Relaxed structures: Ta2NbSi6

Films of Ta2NbSi6 with (001) faces were cut to different thicknesses. Each has the bulk's composition, and bare surfaces. Indices refer to the conventional cell of the ordered crystal (C222). On the hexagonal axes of the simpler crystal in which Nb and Ta aren't told apart, (001) is of the type {0001}. The in-plane lattice was held at the bulk's, and all atoms relaxed.

The (001) surface of Ta2NbSi6 (C222), 6.6 Å film, relaxed in r2SCAN (VASP):
9
Lattice="4.7861 -0.0004 0 -2.3922 4.1447 0 0 0 17.3889" pbc="T T F"
Si 3.499 0.719 6.421
Si -1.105 3.425 6.421
Ta 1.197 2.072 6.583
Si 1.122 0.647 8.694
Nb -1.196 2.072 8.694
Si 1.272 3.497 8.694
Ta 2.393 0 10.806
Si 0.021 1.474 10.968
Si 2.373 2.67 10.968

The (001) surface of Ta2NbSi6 (C222), 13.1 Å film, relaxed in r2SCAN (VASP):
18
Lattice="4.7861 -0.0004 0 -2.3922 4.1447 0 0 0 23.9487" pbc="T T F"
Si 3.521 0.73 6.411
Si -1.127 3.414 6.411
Ta 1.197 2.072 6.574
Si 1.126 0.655 8.667
Nb -1.196 2.072 8.706
Si 1.268 3.489 8.667
Ta 2.393 0 10.88
Si 0.007 1.318 10.876
Si 2.387 2.826 10.876
Si 3.641 0.653 13.073
Ta 1.197 2.072 13.069
Si -1.247 3.491 13.073
Nb -1.196 2.072 15.243
Si 1.13 0.647 15.281
Si 1.264 3.498 15.281
Ta 2.393 0 17.375
Si 0.001 1.461 17.538
Si 2.393 2.683 17.538

The (001) surface of Ta2NbSi6 (C222), 19.7 Å film, relaxed in r2SCAN (VASP):
27
Lattice="4.7861 -0.0004 0 -2.3922 4.1447 0 0 0 30.5085" pbc="T T F"
Si 3.548 0.727 6.412
Si -1.154 3.417 6.412
Ta 1.197 2.072 6.566
Si 1.127 0.656 8.66
Nb -1.196 2.072 8.702
Si 1.267 3.488 8.66
Ta 2.393 0 10.876
Si 0.011 1.316 10.867
Si 2.383 2.829 10.867
Si 3.652 0.661 13.062
Ta 1.197 2.072 13.062
Si -1.258 3.483 13.062
Si 1.137 0.656 15.254
Nb -1.196 2.072 15.254
Si 1.257 3.488 15.254
Ta 2.393 0 17.446
Si -0.006 1.313 17.447
Si 2.399 2.832 17.447
Si 3.641 0.649 19.642
Ta 1.197 2.072 19.632
Si -1.248 3.496 19.642
Si 1.132 0.648 21.849
Nb -1.196 2.072 21.806
Si 1.262 3.497 21.849
Ta 2.393 0 23.943
Si -0.011 1.436 24.097
Si 2.405 2.708 24.097
